Relaxed structures: YAgAl

In YAgAl, one Ag atom in 18 was replaced by Mg or Cu. All runs used one cell of 54 atoms, in which the atoms and the lattice relaxed.

YAgAl (P3m1), relaxed in r2SCAN:
{"group": "P3m1", "cell": {"a": 4.608, "c": 7.051}, "sites": [["Ag", "1c", "2/3", "1/3", 0.2442], ["Ag", "1c", "2/3", "1/3", 0.7553], ["Al", "1b", "1/3", "2/3", 0.2786], ["Al", "1b", "1/3", "2/3", 0.7218], ["Y", "1a", 0, 0, 0.0001], ["Y", "1a", 0, 0, 0.5]]}

YAgAl (P3m1), relaxed in PBEsol:
{"group": "P3m1", "cell": {"a": 4.569, "c": 6.955}, "sites": [["Ag", "1c", "2/3", "1/3", 0.2436], ["Ag", "1c", "2/3", "1/3", 0.757], ["Al", "1b", "1/3", "2/3", 0.2741], ["Al", "1b", "1/3", "2/3", 0.7254], ["Y", "1a", 0, 0, 0.5], ["Y", "1a", 0, 0, 0.9999]]}

YAgAl (P3m1), relaxed in r2SCAN+D3(BJ):
{"group": "P3m1", "cell": {"a": 4.588, "c": 6.98}, "sites": [["Ag", "1c", "2/3", "1/3", 0.2441], ["Ag", "1c", "2/3", "1/3", 0.7554], ["Al", "1b", "1/3", "2/3", 0.2785], ["Al", "1b", "1/3", "2/3", 0.7219], ["Y", "1a", 0, 0, 0.0002], ["Y", "1a", 0, 0, 0.4999]]}

YAgAl (P3m1), relaxed in HSE06:
{"group": "P3m1", "cell": {"a": 4.629, "c": 7.036}, "sites": [["Ag", "1c", "2/3", "1/3", 0.2459], ["Ag", "1c", "2/3", "1/3", 0.7546], ["Al", "1b", "1/3", "2/3", 0.2806], ["Al", "1b", "1/3", "2/3", 0.719], ["Y", "1a", 0, 0, 0.5001], ["Y", "1a", 0, 0, 0.9999]]}

YAgAl (P3m1), relaxed in HSEsol:
{"group": "P3m1", "cell": {"a": 4.586, "c": 6.964}, "sites": [["Ag", "1c", "2/3", "1/3", 0.2454], ["Ag", "1c", "2/3", "1/3", 0.7542], ["Al", "1b", "1/3", "2/3", 0.2799], ["Al", "1b", "1/3", "2/3", 0.7204], ["Y", "1a", 0, 0, 0.0001], ["Y", "1a", 0, 0, 0.5]]}

Mg substituting for Ag in YAgAl (P3m1), 1 in 18, relaxed in r2SCAN:
{"group": "R3m", "cell": {"a": 13.858, "c": 21.153}, "sites": [["Ag", "3a", 0, 0, 0.1359], ["Ag", "3a", 0, 0, 0.3068], ["Ag", "3a", 0, 0, 0.4729], ["Ag", "3a", 0, 0, 0.6345], ["Ag", "3a", 0, 0, 0.8163], ["Ag", "18c", 0.0001, 0.3332, 0.1399], ["Ag", "18c", 0.0001, 0.335, 0.9708], ["Al", "9b", 0.2196, 0.4391, 0.6488], ["Al", "9b", 0.2202, 0.1101, 0.316], ["Al", "9b", 0.2209, 0.1104, 0.8005], ["Al", "9b", 0.2213, 0.1107, 0.4631], ["Al", "9b", 0.2219, 0.1109, 0.1267], ["Al", "9b", 0.2222, 0.4444, 0.313], ["Mg", "3a", 0, 0, 0.9664], ["Y", "9b", 0.1016, 0.5508, 0.5548], ["Y", "9b", 0.1077, 0.5539, 0.7221], ["Y", "9b", 0.1082, 0.2163, 0.7228], ["Y", "9b", 0.1083, 0.5542, 0.0562], ["Y", "9b", 0.1096, 0.2192, 0.2216], ["Y", "9b", 0.1107, 0.2214, 0.5554]]}

Mg substituting for Ag in YAgAl (P3m1), 1 in 18, relaxed in PBEsol:
{"group": "R3m", "cell": {"a": 13.744, "c": 20.852}, "sites": [["Ag", "3a", 0, 0, 0.1355], ["Ag", "3a", 0, 0, 0.3076], ["Ag", "3a", 0, 0, 0.4728], ["Ag", "3a", 0, 0, 0.6336], ["Ag", "3a", 0, 0, 0.8161], ["Ag", "18c", 0.0001, 0.333, 0.1402], ["Ag", "18c", 0.0002, 0.3352, 0.9704], ["Al", "9b", 0.2193, 0.4385, 0.6472], ["Al", "9b", 0.22, 0.11, 0.3154], ["Al", "9b", 0.2209, 0.1104, 0.8026], ["Al", "9b", 0.2213, 0.1106, 0.4647], ["Al", "9b", 0.2217, 0.1109, 0.1272], ["Al", "9b", 0.2222, 0.1111, 0.6446], ["Mg", "3a", 0, 0, 0.9663], ["Y", "9b", 0.1004, 0.5502, 0.5549], ["Y", "9b", 0.1073, 0.5537, 0.722], ["Y", "9b", 0.1074, 0.5537, 0.0564], ["Y", "9b", 0.1079, 0.2157, 0.7228], ["Y", "9b", 0.1092, 0.2183, 0.2216], ["Y", "9b", 0.1106, 0.2213, 0.5554]]}

Mg substituting for Ag in YAgAl (P3m1), 1 in 18, relaxed in r2SCAN+D3(BJ):
{"group": "R3m", "cell": {"a": 13.795, "c": 20.945}, "sites": [["Ag", "3a", 0, 0, 0.1363], ["Ag", "3a", 0, 0, 0.3065], ["Ag", "3a", 0, 0, 0.4729], ["Ag", "3a", 0, 0, 0.6347], ["Ag", "3a", 0, 0, 0.816], ["Ag", "18c", 0.0001, 0.3349, 0.9706], ["Ag", "18c", 0.0001, 0.3336, 0.8067], ["Al", "9b", 0.2197, 0.4394, 0.6487], ["Al", "9b", 0.2203, 0.1101, 0.3161], ["Al", "9b", 0.2209, 0.1105, 0.8002], ["Al", "9b", 0.2214, 0.1107, 0.4631], ["Al", "9b", 0.2219, 0.1109, 0.1268], ["Al", "9b", 0.2222, 0.4444, 0.3134], ["Mg", "3a", 0, 0, 0.9663], ["Y", "9b", 0.1018, 0.5509, 0.5548], ["Y", "9b", 0.108, 0.554, 0.7221], ["Y", "9b", 0.1083, 0.2167, 0.7227], ["Y", "9b", 0.1085, 0.5542, 0.0562], ["Y", "9b", 0.1097, 0.2194, 0.2217], ["Y", "9b", 0.1106, 0.2212, 0.5554]]}

Mg substituting for Ag in YAgAl (P3m1), 1 in 18, relaxed in HSE06:
{"group": "R3m", "cell": {"a": 13.916, "c": 21.122}, "sites": [["Ag", "3a", 0, 0, 0.1366], ["Ag", "3a", 0, 0, 0.3064], ["Ag", "3a", 0, 0, 0.4728], ["Ag", "3a", 0, 0, 0.6358], ["Ag", "3a", 0, 0, 0.8147], ["Ag", "18c", 0.0001, 0.3337, 0.8063], ["Ag", "18c", 0.0001, 0.3348, 0.971], ["Al", "9b", 0.2198, 0.4397, 0.6493], ["Al", "9b", 0.2204, 0.1102, 0.3166], ["Al", "9b", 0.2212, 0.1106, 0.7988], ["Al", "9b", 0.2215, 0.1107, 0.4622], ["Al", "9b", 0.2216, 0.1108, 0.1264], ["Al", "9b", 0.2222, 0.1111, 0.6482], ["Mg", "3a", 0, 0, 0.9667], ["Y", "9b", 0.1017, 0.5508, 0.5546], ["Y", "9b", 0.108, 0.554, 0.7221], ["Y", "9b", 0.1088, 0.2176, 0.7228], ["Y", "9b", 0.1092, 0.5546, 0.0561], ["Y", "9b", 0.11, 0.22, 0.2217], ["Y", "9b", 0.1106, 0.2211, 0.5555]]}

Mg substituting for Ag in YAgAl (P3m1), 1 in 18, relaxed in HSEsol:
{"group": "R3m", "cell": {"a": 13.789, "c": 20.901}, "sites": [["Ag", "3a", 0, 0, 0.1367], ["Ag", "3a", 0, 0, 0.3065], ["Ag", "3a", 0, 0, 0.4728], ["Ag", "3a", 0, 0, 0.6357], ["Ag", "3a", 0, 0, 0.8144], ["Ag", "18c", 0.0001, 0.3338, 0.8064], ["Ag", "18c", 0.0001, 0.3349, 0.9709], ["Al", "9b", 0.2196, 0.4392, 0.649], ["Al", "9b", 0.2203, 0.1101, 0.3165], ["Al", "9b", 0.2213, 0.1106, 0.7992], ["Al", "9b", 0.2214, 0.1107, 0.4624], ["Al", "9b", 0.2215, 0.1107, 0.1264], ["Al", "9b", 0.2222, 0.1111, 0.6481], ["Mg", "3a", 0, 0, 0.9663], ["Y", "9b", 0.1009, 0.5505, 0.5546], ["Y", "9b", 0.1079, 0.554, 0.7221], ["Y", "9b", 0.1087, 0.2175, 0.7229], ["Y", "9b", 0.109, 0.5545, 0.0562], ["Y", "9b", 0.11, 0.2199, 0.2217], ["Y", "9b", 0.1105, 0.2209, 0.5555]]}

Cu substituting for Ag in YAgAl (P3m1), 1 in 18, relaxed in r2SCAN:
{"group": "R3m", "cell": {"a": 13.79, "c": 21.16}, "sites": [["Ag", "3a", 0, 0, 0.1425], ["Ag", "3a", 0, 0, 0.303], ["Ag", "3a", 0, 0, 0.474], ["Ag", "3a", 0, 0, 0.638], ["Ag", "3a", 0, 0, 0.8042], ["Ag", "18c", 0.0001, 0.3335, 0.4742], ["Ag", "18c", 0.0014, 0.3345, 0.6367], ["Al", "9b", 0.216, 0.108, 0.9809], ["Al", "9b", 0.2217, 0.4434, 0.9813], ["Al", "9b", 0.222, 0.444, 0.1294], ["Al", "9b", 0.222, 0.111, 0.6486], ["Al", "9b", 0.2221, 0.1111, 0.1314], ["Al", "9b", 0.2222, 0.4444, 0.4617], ["Cu", "3a", 0, 0, 0.9723], ["Y", "9b", 0.1078, 0.5539, 0.3884], ["Y", "9b", 0.1083, 0.2166, 0.8893], ["Y", "9b", 0.1098, 0.2195, 0.0557], ["Y", "9b", 0.1098, 0.5549, 0.8893], ["Y", "9b", 0.1105, 0.5552, 0.2221], ["Y", "9b", 0.1108, 0.2217, 0.3886]]}

Cu substituting for Ag in YAgAl (P3m1), 1 in 18, relaxed in PBEsol:
{"group": "R3m", "cell": {"a": 13.673, "c": 20.878}, "sites": [["Ag", "3a", 0, 0, 0.1441], ["Ag", "3a", 0, 0, 0.3018], ["Ag", "3a", 0, 0, 0.474], ["Ag", "3a", 0, 0, 0.639], ["Ag", "3a", 0, 0, 0.8031], ["Ag", "18c", 0.0001, 0.3334, 0.4746], ["Ag", "18c", 0.0015, 0.3345, 0.6363], ["Al", "9b", 0.2162, 0.1081, 0.9793], ["Al", "9b", 0.2217, 0.4434, 0.9796], ["Al", "9b", 0.2219, 0.4439, 0.1303], ["Al", "9b", 0.222, 0.111, 0.6479], ["Al", "9b", 0.222, 0.111, 0.1335], ["Al", "9b", 0.2222, 0.4443, 0.4628], ["Cu", "3a", 0, 0, 0.9715], ["Y", "9b", 0.1067, 0.5534, 0.3885], ["Y", "9b", 0.1081, 0.2162, 0.8891], ["Y", "9b", 0.1088, 0.5544, 0.8894], ["Y", "9b", 0.1094, 0.2188, 0.0557], ["Y", "9b", 0.1107, 0.2213, 0.3886], ["Y", "9b", 0.1111, 0.2222, 0.5555]]}

Cu substituting for Ag in YAgAl (P3m1), 1 in 18, relaxed in r2SCAN+D3(BJ):
{"group": "R3m", "cell": {"a": 13.73, "c": 20.948}, "sites": [["Ag", "3a", 0, 0, 0.1426], ["Ag", "3a", 0, 0, 0.3029], ["Ag", "3a", 0, 0, 0.474], ["Ag", "3a", 0, 0, 0.6381], ["Ag", "3a", 0, 0, 0.8042], ["Ag", "18c", 0.0001, 0.3332, 0.8076], ["Ag", "18c", 0.0014, 0.3345, 0.6366], ["Al", "9b", 0.216, 0.108, 0.9809], ["Al", "9b", 0.2217, 0.4434, 0.9813], ["Al", "9b", 0.222, 0.444, 0.1293], ["Al", "9b", 0.222, 0.111, 0.6487], ["Al", "9b", 0.2221, 0.1111, 0.1315], ["Al", "9b", 0.2222, 0.4444, 0.4618], ["Cu", "3a", 0, 0, 0.9722], ["Y", "9b", 0.1078, 0.5539, 0.3884], ["Y", "9b", 0.1083, 0.2166, 0.8893], ["Y", "9b", 0.1097, 0.2195, 0.0557], ["Y", "9b", 0.1097, 0.5549, 0.8893], ["Y", "9b", 0.1106, 0.5553, 0.2221], ["Y", "9b", 0.1108, 0.2217, 0.3886]]}

Cu substituting for Ag in YAgAl (P3m1), 1 in 18, relaxed in HSE06:
{"group": "R3m", "cell": {"a": 13.86, "c": 21.113}, "sites": [["Ag", "3a", 0, 0, 0.1419], ["Ag", "3a", 0, 0, 0.3032], ["Ag", "3a", 0, 0, 0.4739], ["Ag", "3a", 0, 0, 0.638], ["Ag", "3a", 0, 0, 0.8041], ["Ag", "18c", 0.0001, 0.3335, 0.4738], ["Ag", "18c", 0.0012, 0.3343, 0.6371], ["Al", "9b", 0.2168, 0.1084, 0.9818], ["Al", "9b", 0.2218, 0.4437, 0.982], ["Al", "9b", 0.222, 0.111, 0.1304], ["Al", "9b", 0.2221, 0.111, 0.6493], ["Al", "9b", 0.2221, 0.4442, 0.1287], ["Al", "9b", 0.2222, 0.4443, 0.4612], ["Cu", "3a", 0, 0, 0.9729], ["Y", "9b", 0.1083, 0.5542, 0.3885], ["Y", "9b", 0.1087, 0.2175, 0.8892], ["Y", "9b", 0.11, 0.555, 0.8892], ["Y", "9b", 0.11, 0.22, 0.0557], ["Y", "9b", 0.1105, 0.5553, 0.2221], ["Y", "9b", 0.1108, 0.2216, 0.3886]]}

Cu substituting for Ag in YAgAl (P3m1), 1 in 18, relaxed in HSEsol:
{"group": "R3m", "cell": {"a": 13.728, "c": 20.892}, "sites": [["Ag", "3a", 0, 0, 0.1421], ["Ag", "3a", 0, 0, 0.3031], ["Ag", "3a", 0, 0, 0.4737], ["Ag", "3a", 0, 0, 0.6383], ["Ag", "3a", 0, 0, 0.8039], ["Ag", "18c", 0.0001, 0.3335, 0.4739], ["Ag", "18c", 0.0012, 0.3343, 0.637], ["Al", "9b", 0.2168, 0.1084, 0.9818], ["Al", "9b", 0.2218, 0.4437, 0.982], ["Al", "9b", 0.2219, 0.111, 0.1303], ["Al", "9b", 0.222, 0.111, 0.6492], ["Al", "9b", 0.222, 0.4441, 0.1287], ["Al", "9b", 0.2222, 0.4444, 0.4614], ["Cu", "3a", 0, 0, 0.9729], ["Y", "9b", 0.1083, 0.5541, 0.3885], ["Y", "9b", 0.1088, 0.2175, 0.8892], ["Y", "9b", 0.1099, 0.555, 0.8892], ["Y", "9b", 0.11, 0.2201, 0.0557], ["Y", "9b", 0.1106, 0.5553, 0.2222], ["Y", "9b", 0.1108, 0.2217, 0.3886]]}
